Relaxed structures: Ga2AlP3

The Al and Ga atoms of Ga2AlP3 were arranged in different patterns on the sites that they share. All patterns used one cell of 12 atoms with 6 of these sites, and the atoms and the lattice relaxed.

Ga2AlP3 (Cm), relaxed in PBEsol (VASP):
{"group": "Cm", "cell": {"a": 6.673, "b": 11.558, "c": 6.673, "beta": 109.47}, "sites": [["Al", "4b", 0.1664, 0.1667, 0.9999], ["Ga", "2a", 0.1665, 0.5, 0.0003], ["Ga", "2a", 0.1667, 0, 0.5004], ["Ga", "4b", 0.1664, 0.3336, 0.5004], ["P", "2a", 0.2915, 0.5, 0.375], ["P", "2a", 0.2921, 0, 0.8751], ["P", "4b", 0.291, 0.3338, 0.875], ["P", "4b", 0.2915, 0.1668, 0.3757]]}
